Computed properties of SnGe3S2Te2 (R-3m)

The starting structure is that of GeTe (Fm-3m), with 1/2 of the Te replaced by S and 1/4 of the Ge replaced by Sn in one ordered arrangement.

How was it computed?
VASP relaxed the cell in r2SCAN, with PBE PAW potentials (S, Ge_d, Sn_d, Te), a 500 eV cutoff, Gaussian smearing of 0.1 eV. That geometry also served for the hybrid HSE06 (VASP). A copy was also relaxed with PBEsol (VASP) and the machine-learned potential MACE-MPA-0.

Computing times, on virtual CPUs of a shared Intel Xeon server
Method | k-points | One run
r2SCAN (VASP) | 11×11×11 | 3.7 min on 16 CPUs
PBEsol (VASP) | 11×11×11 | 1.8 min on 8 CPUs
SCAN+rVV10 (VASP) | 11×11×11 | 10 min on 4 CPUs
HSE06 (VASP) | 6×6×6 | 58 min on 16 CPUs
MACE-MPA-0 | n/a | under 1 s on 1 CPU
One run is the wall time to compute the 8-atom cell from scratch, at fixed geometry with those k-points, plus any analysis of its bands, orbitals and charges, which differs between methods.

A machine-learned potential finds that this structure, once disturbed, distorts and gains at least 18 meV per atom. Spin-orbit coupling is left out of the properties listed below, though the crystal holds Te. The formation energy's elemental references include the S8 molecule.

What does the calculation predict?
Property | Method and value
Band gap (eV) | r2SCAN gives 0.14, HSE06 gives 0.37, PBEsol gives 0.00
Formation energy (eV/atom) | r2SCAN gives −0.114, PBEsol gives −0.207, MACE-MPA-0 gives −0.182
Volume per atom (Å³) | r2SCAN gives 24.21, PBEsol gives 23.42, MACE-MPA-0 gives 24.77
Bulk modulus (GPa) | MACE-MPA-0 gives 54

What is known of its stability?
At 0 K, MACE-MPA-0 finds it unstable, with imaginary vibration at the zone centre (down to 67i cm⁻¹).

Where are the atoms?
The crystal is trigonal, R-3m (No. 166, hexagonal axes), with a = 4.102 Å, c = 39.888 Å. Its sites are S 6c (0, 0, 0.3747); Ge 6c (0, 0, 0.2554), 3b (0, 0, 1/2); Sn 3a (0, 0, 0); Te 6c (0, 0, 0.1221). Sn has 6 S at 2.89 Å.